Computed properties of NaAgO (P-43m)

This crystal was derived from NaAgO (F-43m; itself made from Na2O by substitution) by rearranging the Na and Ag atoms into a pattern of space group P-43m.

PBEsol: plane-wave DFT (Quantum ESPRESSO), gave the structure
SevenNet-l3i5: machine-learned potential, relaxed for itself

Computing times, on virtual CPUs of a shared server
Method | k-points | One run
PBEsol (Quantum ESPRESSO) | 6×6×6 | 1.9 min on 4 CPUs
SevenNet-l3i5 | n/a | 1.7 s on 1 CPU
One run is the wall time to compute the 12-atom cell from scratch, at fixed geometry with those k-points, plus any analysis of its bands, orbitals and charges, which differs between methods.

A machine-learned potential finds that this structure, once disturbed, distorts and gains at least 139 meV per atom. The density of states is a broadened average over interpolated bands, and can be 20% or more from the value at the Fermi level itself.

data_NaAgO
_symmetry_space_group_name_H-M 'P-43m'
_symmetry_Int_Tables_number 215
_cell_length_a 5.584
_cell_length_b 5.584
_cell_length_c 5.584
_cell_angle_alpha 90
_cell_angle_beta 90
_cell_angle_gamma 90
loop_
_atom_site_label
_atom_site_fract_x
_atom_site_fract_y
_atom_site_fract_z
O1 0.2383 0.2383 0.2383
Na1 0 0 0.5
Ag1 0.5 0.5 0.5
Ag2 0 0.5 0.5
Na2 0 0 0

At 0 K, SevenNet-l3i5 finds it unstable, with imaginary vibration at the zone centre (down to 56i cm⁻¹). In PBEsol another ordering, of space group P4/nmm, lies 12 meV/atom lower.

Property | Method and value
Formation energy (eV/atom) | PBEsol gives −0.510, SevenNet-l3i5 gives −0.571
Volume per atom (Å³) | PBEsol gives 14.51, SevenNet-l3i5 gives 15.31
Density of states within 0.4 eV of E_F (states/eV per atom) | PBEsol gives 0.13

It has no band gap in PBEsol.